Relaxed structures: InGaZnO4

In InGaZnO4, one Zn atom in 4 was replaced by B, Fe or Au. All runs used one cell of 28 atoms, in which the atoms and the lattice relaxed.

B substituting for Zn in InGaZnO4 (R3m), 1 in 4, relaxed in r2SCAN:
{"group": "R3m", "cell": {"a": 6.639, "c": 24.939}, "sites": [["B", "3a", 0, 0, 0.0019], ["Ga", "3a", 0, 0, 0.5707], ["Ga", "9b", 0.0074, 0.5037, 0.5695], ["In", "3a", 0, 0, 0.789], ["In", "9b", 0.0015, 0.5007, 0.7802], ["O", "3a", 0, 0, 0.0624], ["O", "3a", 0, 0, 0.4954], ["O", "3a", 0, 0, 0.6474], ["O", "3a", 0, 0, 0.8885], ["O", "9b", 0.0139, 0.507, 0.9127], ["O", "9b", 0.0809, 0.5405, 0.6487], ["O", "9b", 0.1674, 0.3348, 0.4091], ["O", "9b", 0.1774, 0.3548, 0.8247], ["Zn", "9b", 0.1679, 0.3357, 0.3319]]}

B substituting for Zn in InGaZnO4 (R3m), 1 in 4, relaxed in PBEsol:
{"group": "R3m", "cell": {"a": 6.65, "c": 24.928}, "sites": [["B", "3a", 0, 0, 0.9981], ["Ga", "3a", 0, 0, 0.4293], ["Ga", "9b", 0.1705, 0.3409, 0.7637], ["In", "3a", 0, 0, 0.211], ["In", "9b", 0.1674, 0.3348, 0.5533], ["O", "3a", 0, 0, 0.1121], ["O", "3a", 0, 0, 0.3525], ["O", "3a", 0, 0, 0.5048], ["O", "3a", 0, 0, 0.9375], ["O", "9b", 0.0011, 0.5006, 0.9244], ["O", "9b", 0.0215, 0.5107, 0.5088], ["O", "9b", 0.1738, 0.3476, 0.4201], ["O", "9b", 0.2073, 0.4145, 0.6845], ["Zn", "9b", 0.0029, 0.5014, 0.0015]]}

B substituting for Zn in InGaZnO4 (R3m), 1 in 4, relaxed in r2SCAN+rVV10:
{"group": "R3m", "cell": {"a": 6.617, "c": 24.898}, "sites": [["B", "3a", 0, 0, 0.998], ["Ga", "3a", 0, 0, 0.4293], ["Ga", "9b", 0.1703, 0.3406, 0.7639], ["In", "3a", 0, 0, 0.211], ["In", "9b", 0.1673, 0.3347, 0.5532], ["O", "3a", 0, 0, 0.1115], ["O", "3a", 0, 0, 0.3525], ["O", "3a", 0, 0, 0.5047], ["O", "3a", 0, 0, 0.9374], ["O", "9b", 0.002, 0.501, 0.9243], ["O", "9b", 0.0215, 0.5108, 0.5086], ["O", "9b", 0.1734, 0.3469, 0.4208], ["O", "9b", 0.2068, 0.4137, 0.6846], ["Zn", "9b", 0.0015, 0.5007, 0.0014]]}

Fe substituting for Zn in InGaZnO4 (R3m), 1 in 4, spin-polarized, relaxed in r2SCAN (doubtful: the run may have ended in a false, metastable or unconverged electronic or spin state):
{"group": "R3m", "cell": {"a": 6.643, "c": 25.776}, "sites": [["Fe", "3a", 0, 0, 0.9984], ["Ga", "3a", 0, 0, 0.5688], ["Ga", "9b", 0.1674, 0.3348, 0.9014], ["In", "3a", 0, 0, 0.7837], ["In", "9b", 0.167, 0.334, 0.1178], ["O", "3a", 0, 0, 0.0751], ["O", "3a", 0, 0, 0.4933], ["O", "3a", 0, 0, 0.6453], ["O", "3a", 0, 0, 0.9055], ["O", "9b", 0.0005, 0.5003, 0.4928], ["O", "9b", 0.0007, 0.5003, 0.0767], ["O", "9b", 0.001, 0.5005, 0.9036], ["O", "9b", 0.0014, 0.5007, 0.6457], ["Zn", "9b", 0.1673, 0.3345, 0.3338]]}

Fe substituting for Zn in InGaZnO4 (R3m), 1 in 4, spin-polarized, relaxed in PBEsol:
{"group": "R3m", "cell": {"a": 6.65, "c": 25.751}, "sites": [["Fe", "3a", 0, 0, 0.9983], ["Ga", "3a", 0, 0, 0.5688], ["Ga", "9b", 0.1673, 0.3347, 0.9014], ["In", "3a", 0, 0, 0.7835], ["In", "9b", 0.167, 0.334, 0.1175], ["O", "3a", 0, 0, 0.0746], ["O", "3a", 0, 0, 0.4932], ["O", "3a", 0, 0, 0.6456], ["O", "3a", 0, 0, 0.9058], ["O", "9b", 0.0004, 0.5002, 0.4926], ["O", "9b", 0.0007, 0.5004, 0.0765], ["O", "9b", 0.0012, 0.5006, 0.904], ["O", "9b", 0.0029, 0.5014, 0.6461], ["Zn", "9b", 0.1673, 0.3346, 0.3336]]}

Fe substituting for Zn in InGaZnO4 (R3m), 1 in 4, spin-polarized, relaxed in r2SCAN+rVV10 (doubtful: the run may have ended in a false, metastable or unconverged electronic or spin state):
{"group": "R3m", "cell": {"a": 6.626, "c": 25.708}, "sites": [["Fe", "3a", 0, 0, 0.0016], ["Ga", "3a", 0, 0, 0.4312], ["Ga", "9b", 0.0014, 0.5007, 0.4319], ["In", "3a", 0, 0, 0.2164], ["In", "9b", 0.0007, 0.5004, 0.2155], ["O", "3a", 0, 0, 0.0945], ["O", "3a", 0, 0, 0.3546], ["O", "3a", 0, 0, 0.5067], ["O", "3a", 0, 0, 0.9249], ["O", "9b", 0.167, 0.334, 0.8405], ["O", "9b", 0.167, 0.3341, 0.2567], ["O", "9b", 0.1672, 0.3343, 0.4298], ["O", "9b", 0.1673, 0.3346, 0.6875], ["Zn", "9b", 0.0012, 0.5006, 0.9995]]}

Au substituting for Zn in InGaZnO4 (R3m), 1 in 4, spin-polarized, relaxed in r2SCAN:
{"group": "R3m", "cell": {"a": 6.707, "c": 25.731}, "sites": [["Au", "3a", 0, 0, 0.9992], ["Ga", "3a", 0, 0, 0.5682], ["Ga", "9b", 0.1703, 0.3405, 0.9018], ["In", "3a", 0, 0, 0.7831], ["In", "9b", 0.168, 0.3359, 0.1201], ["O", "3a", 0, 0, 0.0813], ["O", "3a", 0, 0, 0.4917], ["O", "3a", 0, 0, 0.6449], ["O", "3a", 0, 0, 0.9105], ["O", "9b", 0.0004, 0.5002, 0.0778], ["O", "9b", 0.0078, 0.5039, 0.4934], ["O", "9b", 0.1693, 0.3387, 0.2319], ["O", "9b", 0.1871, 0.3743, 0.9757], ["Zn", "9b", 0.1684, 0.3369, 0.3347]]}

Au substituting for Zn in InGaZnO4 (R3m), 1 in 4, spin-polarized, relaxed in PBEsol:
{"group": "R3m", "cell": {"a": 6.719, "c": 25.677}, "sites": [["Au", "3a", 0, 0, 0.0012], ["Ga", "3a", 0, 0, 0.4317], ["Ga", "9b", 0.0078, 0.5039, 0.4314], ["In", "3a", 0, 0, 0.2171], ["In", "9b", 0.0025, 0.5012, 0.2135], ["O", "3a", 0, 0, 0.0885], ["O", "3a", 0, 0, 0.3548], ["O", "3a", 0, 0, 0.5085], ["O", "3a", 0, 0, 0.9195], ["O", "9b", 0.0053, 0.5027, 0.1014], ["O", "9b", 0.041, 0.5205, 0.3572], ["O", "9b", 0.1668, 0.3336, 0.2556], ["O", "9b", 0.1706, 0.3411, 0.8401], ["Zn", "9b", 0.0041, 0.5021, 0.9986]]}

Au substituting for Zn in InGaZnO4 (R3m), 1 in 4, spin-polarized, relaxed in r2SCAN+rVV10:
{"group": "R3m", "cell": {"a": 6.687, "c": 25.669}, "sites": [["Au", "3a", 0, 0, 0.9993], ["Ga", "3a", 0, 0, 0.5683], ["Ga", "9b", 0.1702, 0.3404, 0.9018], ["In", "3a", 0, 0, 0.7831], ["In", "9b", 0.1679, 0.3359, 0.1201], ["O", "3a", 0, 0, 0.0813], ["O", "3a", 0, 0, 0.4917], ["O", "3a", 0, 0, 0.6449], ["O", "3a", 0, 0, 0.9105], ["O", "9b", 0.0006, 0.5003, 0.0778], ["O", "9b", 0.008, 0.504, 0.4934], ["O", "9b", 0.1693, 0.3386, 0.2319], ["O", "9b", 0.1872, 0.3744, 0.9758], ["Zn", "9b", 0.1686, 0.3372, 0.3348]]}

Au substituting for Zn in InGaZnO4 (R3m), 1 in 4, spin-polarized, relaxed in HSE06:
{"group": "R3m", "cell": {"a": 6.706, "c": 25.73}, "sites": [["Au", "3a", 0, 0, 0.9988], ["Ga", "3a", 0, 0, 0.5682], ["Ga", "9b", 0.1703, 0.3405, 0.9018], ["In", "3a", 0, 0, 0.7835], ["In", "9b", 0.1679, 0.3357, 0.12], ["O", "3a", 0, 0, 0.0809], ["O", "3a", 0, 0, 0.4915], ["O", "3a", 0, 0, 0.6448], ["O", "3a", 0, 0, 0.9103], ["O", "9b", 0.0068, 0.5034, 0.4933], ["O", "9b", 0.1667, 0.3334, 0.4115], ["O", "9b", 0.1692, 0.3384, 0.2321], ["O", "9b", 0.1858, 0.3716, 0.9758], ["Zn", "9b", 0.1681, 0.3362, 0.3348]]}
